Relaxed structures: Nb3S4

In Nb3S4, one Nb atom in 12 was replaced by Zn, Ga or Re. All runs used one cell of 28 atoms, in which the atoms and the lattice relaxed.

Nb3S4 (P63/m), relaxed in SOGGA (VASP):
{"group": "P6_3/m", "cell": {"a": 9.495, "c": 3.319}, "sites": [["Nb", "6h", 0.1163, 0.6297, 0.25], ["S", "2d", "1/3", "2/3", 0.75], ["S", "6h", 0.0586, 0.3457, 0.25]]}

Zn substituting for Nb in Nb3S4 (P63/m), 1 in 12, relaxed in r2SCAN (our DFT code):
28
Lattice="0 0 -6.8519 9.5886 -0.0361 0 -4.7632 -8.4057 0" pbc="T T T"
S 1.809 -7.879 -5.995
Nb -0.614 -7.422 -5.995
S -2.809 -5.962 -5.995
Nb 1.952 -5.236 -5.995
Nb -1.179 -4.077 -5.995
S 1.182 -2.891 -5.995
S 4.799 -2.898 -5.995
Nb 5.538 -1.041 -4.49
S 3.122 -0.518 -4.359
S 0.022 -5.59 -4.289
S 3.695 -5.537 -4.276
Nb 6.09 -4.351 -4.311
Nb 2.906 -3.179 -4.254
S 7.714 -2.453 -4.304
S 1.405 -7.948 -2.569
Zn -1.06 -7.588 -2.569
S -2.829 -5.931 -2.569
Nb 1.941 -5.252 -2.569
Nb -1.221 -4.043 -2.569
S 1.144 -2.909 -2.569
S 4.862 -2.811 -2.569
S 3.695 -5.537 -0.863
Nb 2.906 -3.179 -0.885
S 0.022 -5.59 -0.85
Nb 6.09 -4.351 -0.828
S 7.714 -2.453 -0.835
S 3.122 -0.518 -0.78
Nb 5.538 -1.041 -0.649

Zn substituting for Nb in Nb3S4 (P63/m), 1 in 12, relaxed in PBEsol (our DFT code):
28
Lattice="0 0 -6.7605 9.4769 -0.0367 0 -4.7067 -8.2984 0" pbc="T T T"
S 1.796 -7.785 -5.915
Nb -0.615 -7.286 -5.915
S -2.78 -5.886 -5.915
Nb 1.903 -5.202 -5.915
Nb -1.129 -4.037 -5.915
S 1.154 -2.865 -5.915
S 4.744 -2.855 -5.915
Nb 5.472 -1.046 -4.406
Nb 5.99 -4.283 -4.252
S 3.053 -0.522 -4.323
S 0.017 -5.536 -4.212
S 3.661 -5.461 -4.224
Nb 2.9 -3.101 -4.213
S 7.628 -2.421 -4.246
S 1.413 -7.818 -2.535
Zn -1.043 -7.53 -2.535
S -2.794 -5.852 -2.535
Nb 1.907 -5.204 -2.535
Nb -1.166 -3.997 -2.535
S 1.137 -2.872 -2.535
S 4.811 -2.762 -2.535
S 0.017 -5.536 -0.859
Nb 2.9 -3.101 -0.858
S 3.661 -5.461 -0.847
Nb 5.99 -4.283 -0.818
S 7.628 -2.421 -0.825
Nb 5.472 -1.046 -0.665
S 3.053 -0.522 -0.748

Zn substituting for Nb in Nb3S4 (P63/m), 1 in 12, relaxed in SOGGA (VASP):
28
Lattice="0 0 -6.7062 9.4425 -0.0353 0 -4.6907 -8.2592 0" pbc="T T T"
S 1.791 -7.748 -5.868
Nb -0.614 -7.25 -5.868
S -2.774 -5.867 -5.868
Nb 1.887 -5.18 -5.868
Nb -1.127 -4.023 -5.868
S 1.138 -2.849 -5.868
S 4.725 -2.84 -5.868
Nb 5.445 -1.041 -4.361
S 3.029 -0.52 -4.287
S 0.014 -5.515 -4.173
S 3.653 -5.435 -4.192
Nb 5.964 -4.259 -4.215
Nb 2.893 -3.08 -4.182
S 7.597 -2.401 -4.212
S 1.438 -7.773 -2.515
Zn -0.998 -7.49 -2.515
S -2.785 -5.836 -2.515
Nb 1.897 -5.179 -2.515
Nb -1.161 -3.983 -2.515
S 1.125 -2.854 -2.515
S 4.791 -2.747 -2.515
S 0.014 -5.515 -0.857
S 3.653 -5.435 -0.838
Nb 5.964 -4.259 -0.814
Nb 2.893 -3.08 -0.848
S 7.597 -2.401 -0.818
Nb 5.445 -1.041 -0.669
S 3.029 -0.52 -0.743

Zn substituting for Nb in Nb3S4 (P63/m), 1 in 12, relaxed in r2SCAN+D3(BJ)-ATM (our DFT code):
28
Lattice="0 0 -6.8339 9.5386 -0.0374 0 -4.7369 -8.3565 0" pbc="T T T"
S 1.811 -7.835 -5.98
Nb -0.613 -7.376 -5.98
S -2.802 -5.938 -5.98
Nb 1.941 -5.21 -5.98
Nb -1.169 -4.054 -5.98
S 1.172 -2.865 -5.98
S 4.773 -2.882 -5.98
Nb 5.51 -1.036 -4.473
S 0.02 -5.561 -4.274
S 3.68 -5.516 -4.265
Nb 6.055 -4.328 -4.299
S 7.682 -2.431 -4.292
S 3.094 -0.513 -4.345
Nb 2.893 -3.157 -4.243
S 1.417 -7.899 -2.563
Zn -1.041 -7.54 -2.563
S -2.824 -5.909 -2.563
Nb 1.93 -5.226 -2.563
Nb -1.212 -4.021 -2.563
S 1.134 -2.882 -2.563
S 4.838 -2.793 -2.563
S 0.02 -5.561 -0.852
S 3.68 -5.516 -0.86
Nb 2.893 -3.157 -0.882
Nb 6.055 -4.328 -0.826
S 7.682 -2.431 -0.834
S 3.094 -0.513 -0.78
Nb 5.51 -1.036 -0.652

Zn substituting for Nb in Nb3S4 (P63/m), 1 in 12, relaxed in HSE06 (our DFT code):
28
Lattice="0 0 -6.7923 9.5333 -0.0416 0 -4.7308 -8.38 0" pbc="T T T"
S 1.795 -7.849 -5.943
Nb -0.614 -7.414 -5.943
S -2.782 -5.948 -5.943
Nb 1.941 -5.216 -5.943
Nb -1.179 -4.062 -5.943
S 1.171 -2.887 -5.943
S 4.772 -2.895 -5.943
Nb 5.501 -1.034 -4.455
S 0.022 -5.572 -4.25
Nb 6.061 -4.344 -4.277
S 7.665 -2.445 -4.269
S 3.102 -0.534 -4.326
S 3.682 -5.521 -4.242
Nb 2.892 -3.181 -4.221
S 1.425 -7.923 -2.547
Zn -1.022 -7.553 -2.547
S -2.807 -5.91 -2.547
Nb 1.935 -5.239 -2.547
Nb -1.221 -4.026 -2.547
S 1.137 -2.912 -2.547
S 4.837 -2.806 -2.547
S 3.682 -5.521 -0.852
Nb 2.892 -3.181 -0.873
S 0.022 -5.572 -0.844
Nb 6.061 -4.344 -0.818
S 7.665 -2.445 -0.825
S 3.102 -0.534 -0.768
Nb 5.501 -1.034 -0.639

Ga substituting for Nb in Nb3S4 (P63/m), 1 in 12, relaxed in r2SCAN (our DFT code):
28
Lattice="0 0 -6.8657 9.5924 -0.0543 0 -4.7495 -8.4071 0" pbc="T T T"
S 1.863 -7.899 -6.007
Nb -0.554 -7.399 -6.007
S -2.792 -5.963 -6.007
Nb 1.958 -5.253 -6.007
Nb -1.164 -4.074 -6.007
S 1.2 -2.901 -6.007
S 4.806 -2.937 -6.007
Nb 5.556 -1.079 -4.549
S 3.13 -0.504 -4.368
S 0.033 -5.594 -4.296
S 3.706 -5.548 -4.281
Nb 6.115 -4.378 -4.309
S 7.723 -2.473 -4.308
Nb 2.91 -3.196 -4.248
S 1.289 -7.929 -2.575
Ga -1.08 -7.599 -2.575
S -2.825 -5.945 -2.575
Nb 1.948 -5.248 -2.575
Nb -1.214 -4.048 -2.575
S 1.143 -2.908 -2.575
S 4.876 -2.813 -2.575
S 0.033 -5.594 -0.853
S 3.706 -5.548 -0.868
Nb 2.91 -3.196 -0.901
Nb 6.115 -4.378 -0.841
S 7.723 -2.473 -0.841
S 3.13 -0.504 -0.781
Nb 5.556 -1.079 -0.601

Ga substituting for Nb in Nb3S4 (P63/m), 1 in 12, relaxed in PBEsol (our DFT code):
28
Lattice="0 0 -6.7944 9.4581 -0.0821 0 -4.658 -8.2926 0" pbc="T T T"
S 1.863 -7.81 -5.945
Nb -0.541 -7.283 -5.945
S -2.75 -5.882 -5.945
Nb 1.91 -5.23 -5.945
Nb -1.095 -4.037 -5.945
S 1.194 -2.879 -5.945
S 4.757 -2.917 -5.945
Nb 5.491 -1.102 -4.469
Nb 6.001 -4.328 -4.261
S 7.64 -2.471 -4.265
S 3.082 -0.528 -4.337
S 0.033 -5.546 -4.229
S 3.663 -5.489 -4.243
Nb 2.913 -3.129 -4.219
S 1.334 -7.823 -2.548
Ga -1.046 -7.486 -2.548
S -2.823 -5.848 -2.548
Nb 1.922 -5.21 -2.548
Nb -1.151 -4.009 -2.548
S 1.151 -2.878 -2.548
S 4.831 -2.769 -2.548
S 0.033 -5.546 -0.867
S 3.663 -5.489 -0.853
Nb 2.913 -3.129 -0.877
Nb 6.001 -4.328 -0.834
S 7.64 -2.471 -0.831
S 3.082 -0.528 -0.759
Nb 5.491 -1.102 -0.627

Ga substituting for Nb in Nb3S4 (P63/m), 1 in 12, relaxed in SOGGA (VASP):
28
Lattice="0 0 -6.7488 9.4181 -0.0774 0 -4.6421 -8.2494 0" pbc="T T T"
S 1.856 -7.767 -5.905
Nb -0.543 -7.241 -5.905
S -2.743 -5.861 -5.905
Nb 1.896 -5.201 -5.905
Nb -1.092 -4.02 -5.905
S 1.178 -2.857 -5.905
S 4.733 -2.899 -5.905
Nb 5.462 -1.095 -4.434
S 3.055 -0.523 -4.307
S 0.031 -5.519 -4.196
S 3.652 -5.461 -4.216
Nb 5.972 -4.3 -4.233
Nb 2.902 -3.106 -4.192
S 7.606 -2.447 -4.236
S 1.344 -7.774 -2.531
Ga -1.024 -7.444 -2.531
S -2.815 -5.83 -2.531
Nb 1.912 -5.18 -2.531
Nb -1.146 -3.992 -2.531
S 1.138 -2.856 -2.531
S 4.809 -2.752 -2.531
S 0.031 -5.519 -0.866
Nb 2.902 -3.106 -0.87
S 3.652 -5.461 -0.845
Nb 5.972 -4.3 -0.829
S 7.606 -2.447 -0.825
S 3.055 -0.523 -0.755
Nb 5.462 -1.095 -0.628

Ga substituting for Nb in Nb3S4 (P63/m), 1 in 12, relaxed in r2SCAN+D3(BJ)-ATM (our DFT code):
28
Lattice="0 0 -6.8435 9.547 -0.0574 0 -4.724 -8.3567 0" pbc="T T T"
S 1.866 -7.852 -5.988
Nb -0.551 -7.352 -5.988
S -2.785 -5.94 -5.988
Nb 1.948 -5.227 -5.988
Nb -1.154 -4.051 -5.988
S 1.191 -2.874 -5.988
S 4.782 -2.923 -5.988
Nb 5.532 -1.075 -4.53
S 3.106 -0.502 -4.352
S 0.032 -5.565 -4.277
S 3.695 -5.528 -4.268
Nb 6.084 -4.355 -4.296
S 7.695 -2.452 -4.294
Nb 2.899 -3.175 -4.235
S 1.304 -7.882 -2.566
Ga -1.064 -7.545 -2.566
S -2.826 -5.923 -2.566
Nb 1.94 -5.221 -2.566
Nb -1.206 -4.027 -2.566
S 1.134 -2.881 -2.566
S 4.856 -2.797 -2.566
S 0.032 -5.565 -0.856
S 3.695 -5.528 -0.865
Nb 2.899 -3.175 -0.898
Nb 6.084 -4.355 -0.836
S 7.695 -2.452 -0.839
S 3.106 -0.502 -0.781
Nb 5.532 -1.075 -0.603

Ga substituting for Nb in Nb3S4 (P63/m), 1 in 12, relaxed in HSE06 (our DFT code):
28
Lattice="0 0 -6.7934 9.5732 -0.039 0 -4.7532 -8.3666 0" pbc="T T T"
S 1.833 -7.847 -5.944
Nb -0.567 -7.356 -5.944
S -2.783 -5.942 -5.944
Nb 1.964 -5.209 -5.944
Nb -1.18 -4.054 -5.944
S 1.172 -2.884 -5.944
S 4.78 -2.908 -5.944
Nb 5.536 -1.066 -4.501
Nb 6.109 -4.338 -4.281
S 7.697 -2.438 -4.264
S 3.117 -0.503 -4.329
S 0.028 -5.561 -4.248
S 3.708 -5.51 -4.239
Nb 2.886 -3.184 -4.208
S 1.279 -7.877 -2.548
Ga -1.075 -7.549 -2.548
S -2.815 -5.915 -2.548
Nb 1.95 -5.213 -2.548
Nb -1.225 -4.023 -2.548
S 1.123 -2.899 -2.548
S 4.862 -2.802 -2.548
S 3.708 -5.51 -0.856
Nb 2.886 -3.184 -0.887
S 0.028 -5.561 -0.847
Nb 6.109 -4.338 -0.814
S 7.697 -2.438 -0.831
S 3.117 -0.503 -0.766
Nb 5.536 -1.066 -0.594

Re substituting for Nb in Nb3S4 (P63/m), 1 in 12, relaxed in r2SCAN (our DFT code):
28
Lattice="0 0 -6.7215 9.6998 0.0602 0 -4.902 -8.3545 0" pbc="T T T"
S 1.705 -7.837 -5.881
Nb -0.737 -7.388 -5.881
S -2.91 -5.95 -5.881
Nb 1.963 -5.205 -5.881
Nb -1.311 -4.052 -5.881
S 1.095 -2.87 -5.881
S 4.826 -2.753 -5.881
S 3.729 -5.434 -4.2
Nb 6.124 -4.264 -4.179
Nb 2.85 -3.116 -4.162
S 7.695 -2.333 -4.208
Nb 5.504 -0.884 -4.188
S 3.089 -0.415 -4.169
S -0.024 -5.568 -4.149
S 1.655 -7.806 -2.521
Re -0.704 -7.441 -2.521
S -2.847 -5.998 -2.521
Nb 1.956 -5.163 -2.521
Nb -1.323 -4.026 -2.521
S 1.059 -2.849 -2.521
S 4.812 -2.753 -2.521
S -0.024 -5.568 -0.892
Nb 6.124 -4.264 -0.862
Nb 2.85 -3.116 -0.879
Nb 5.504 -0.884 -0.853
S 3.089 -0.415 -0.872
S 3.729 -5.434 -0.841
S 7.695 -2.333 -0.833

Re substituting for Nb in Nb3S4 (P63/m), 1 in 12, relaxed in PBEsol (our DFT code):
28
Lattice="0 0 -6.6547 9.5598 0.0502 0 -4.8233 -8.2409 0" pbc="T T T"
S 1.702 -7.732 -5.823
Nb -0.724 -7.267 -5.823
S -2.869 -5.875 -5.823
Nb 1.907 -5.164 -5.823
Nb -1.247 -4.009 -5.823
S 1.083 -2.825 -5.823
S 4.754 -2.73 -5.823
S 3.677 -5.368 -4.16
S 7.596 -2.31 -4.17
Nb 5.434 -0.903 -4.154
S -0.017 -5.493 -4.107
Nb 6.006 -4.208 -4.141
Nb 2.837 -3.046 -4.121
S 3.029 -0.421 -4.135
S 1.648 -7.705 -2.496
Re -0.703 -7.33 -2.496
S -2.811 -5.918 -2.496
Nb 1.913 -5.117 -2.496
Nb -1.264 -3.974 -2.496
S 1.047 -2.804 -2.496
S 4.751 -2.719 -2.496
S -0.017 -5.493 -0.884
Nb 6.006 -4.208 -0.85
Nb 2.837 -3.046 -0.87
S 3.029 -0.421 -0.856
S 3.677 -5.368 -0.831
S 7.596 -2.31 -0.821
Nb 5.434 -0.903 -0.837

Re substituting for Nb in Nb3S4 (P63/m), 1 in 12, relaxed in SOGGA (VASP):
28
Lattice="0 0 -6.6183 9.5107 0.0481 0 -4.7969 -8.1973 0" pbc="T T T"
S 1.701 -7.693 -5.791
Nb -0.719 -7.225 -5.791
S -2.858 -5.851 -5.791
Nb 1.892 -5.139 -5.791
Nb -1.235 -3.992 -5.791
S 1.075 -2.803 -5.791
S 4.729 -2.718 -5.791
S -0.015 -5.463 -4.086
S 3.662 -5.346 -4.138
Nb 5.971 -4.183 -4.12
Nb 2.828 -3.027 -4.098
S 7.563 -2.294 -4.148
Nb 5.406 -0.906 -4.132
S 3.005 -0.422 -4.116
S 1.653 -7.667 -2.482
Re -0.697 -7.286 -2.482
S -2.805 -5.892 -2.482
Nb 1.899 -5.095 -2.482
Nb -1.253 -3.957 -2.482
S 1.039 -2.785 -2.482
S 4.728 -2.706 -2.482
S -0.015 -5.463 -0.878
Nb 2.828 -3.027 -0.865
S 3.662 -5.346 -0.826
Nb 5.971 -4.183 -0.843
S 7.563 -2.294 -0.816
Nb 5.406 -0.906 -0.831
S 3.005 -0.422 -0.848

Re substituting for Nb in Nb3S4 (P63/m), 1 in 12, relaxed in r2SCAN+D3(BJ)-ATM (our DFT code):
28
Lattice="0 0 -6.7026 9.6507 0.057 0 -4.8747 -8.3088 0" pbc="T T T"
S 1.709 -7.798 -5.865
Nb -0.733 -7.346 -5.865
S -2.902 -5.927 -5.865
Nb 1.952 -5.181 -5.865
Nb -1.299 -4.031 -5.865
S 1.086 -2.844 -5.865
S 4.803 -2.739 -5.865
S 3.716 -5.416 -4.188
Nb 6.091 -4.242 -4.168
Nb 2.838 -3.096 -4.151
S 7.665 -2.314 -4.196
Nb 5.479 -0.885 -4.172
S 3.063 -0.415 -4.158
S -0.024 -5.539 -4.137
S 1.661 -7.763 -2.513
Re -0.701 -7.398 -2.513
S -2.842 -5.975 -2.513
Nb 1.945 -5.139 -2.513
Nb -1.312 -4.004 -2.513
S 1.05 -2.823 -2.513
S 4.789 -2.742 -2.513
S -0.024 -5.539 -0.89
Nb 6.091 -4.242 -0.859
Nb 2.838 -3.096 -0.876
Nb 5.479 -0.885 -0.855
S 3.063 -0.415 -0.869
S 3.716 -5.416 -0.839
S 7.665 -2.314 -0.831

Re substituting for Nb in Nb3S4 (P63/m), 1 in 12, relaxed in HSE06 (our DFT code):
28
Lattice="0 0 -6.6615 9.6668 0.0606 0 -4.8859 -8.3062 0" pbc="T T T"
S 1.691 -7.795 -5.829
Nb -0.734 -7.344 -5.829
S -2.897 -5.919 -5.829
Nb 1.968 -5.172 -5.829
Nb -1.318 -4.027 -5.829
S 1.081 -2.865 -5.829
S 4.813 -2.731 -5.829
S 3.725 -5.394 -4.162
S 7.661 -2.314 -4.169
S -0.026 -5.541 -4.106
Nb 6.11 -4.236 -4.139
Nb 2.831 -3.102 -4.125
Nb 5.483 -0.881 -4.136
S 3.083 -0.415 -4.133
S 1.654 -7.753 -2.498
Re -0.697 -7.386 -2.498
S -2.832 -5.967 -2.498
Nb 1.956 -5.131 -2.498
Nb -1.326 -4.004 -2.498
S 1.047 -2.841 -2.498
S 4.793 -2.739 -2.498
S -0.026 -5.541 -0.89
Nb 6.11 -4.236 -0.857
Nb 2.831 -3.102 -0.871
Nb 5.483 -0.881 -0.86
S 3.083 -0.415 -0.863
S 3.725 -5.394 -0.834
S 7.661 -2.314 -0.828
